Relaxed structures: InGaP2

In InGaP2, one In atom in 8 was replaced by Mg, Sn or Pb. All runs used one cell of 32 atoms, in which the atoms and the lattice relaxed.

InGaP2 (P-4m2), relaxed in PBE (Quantum ESPRESSO):
{"group": "P-4m2", "cell": {"a": 4.037, "c": 5.76}, "sites": [["Ga", "1c", 0.5, 0.5, 0.5], ["In", "1a", 0, 0, 0], ["P", "2g", 0, 0.5, 0.2707]]}

Mg substituting for In in InGaP2 (P-4m2), 1 in 8, relaxed in PBE (Quantum ESPRESSO):
{"group": "I-42m", "cell": {"a": 11.371, "c": 11.551}, "sites": [["Ga", "16j", 0.0022, 0.249, 0.2499], ["In", "2b", 0, 0, 0.5], ["In", "4c", 0, 0.5, 0], ["In", "8i", 0.2476, 0.2476, 0.0019], ["Mg", "2a", 0, 0, 0], ["P", "8i", 0.1221, 0.1221, 0.1352], ["P", "8i", 0.1255, 0.1255, 0.635], ["P", "16j", 0.1244, 0.374, 0.8649]]}

Sn substituting for In in InGaP2 (P-4m2), 1 in 8, relaxed in PBE (Quantum ESPRESSO):
{"group": "I-42m", "cell": {"a": 11.47, "c": 11.53}, "sites": [["Ga", "16j", 0.0021, 0.2508, 0.7496], ["In", "2b", 0, 0, 0.5], ["In", "4c", 0, 0.5, 0], ["In", "8i", 0.2493, 0.2493, 0.4984], ["P", "8i", 0.1252, 0.1252, 0.6351], ["P", "8i", 0.1254, 0.1254, 0.1356], ["P", "16j", 0.1243, 0.3745, 0.3645], ["Sn", "2a", 0, 0, 0]]}

Pb substituting for In in InGaP2 (P-4m2), 1 in 8, relaxed in PBE (Quantum ESPRESSO):
{"group": "I-42m", "cell": {"a": 11.463, "c": 11.609}, "sites": [["Ga", "16j", 0.0001, 0.2518, 0.7475], ["In", "2b", 0, 0, 0.5], ["In", "4c", 0, 0.5, 0], ["In", "8i", 0.2491, 0.2491, 0.4995], ["P", "8i", 0.1245, 0.1245, 0.6349], ["P", "8i", 0.131, 0.131, 0.1428], ["P", "16j", 0.1237, 0.3745, 0.8656], ["Pb", "2a", 0, 0, 0]]}
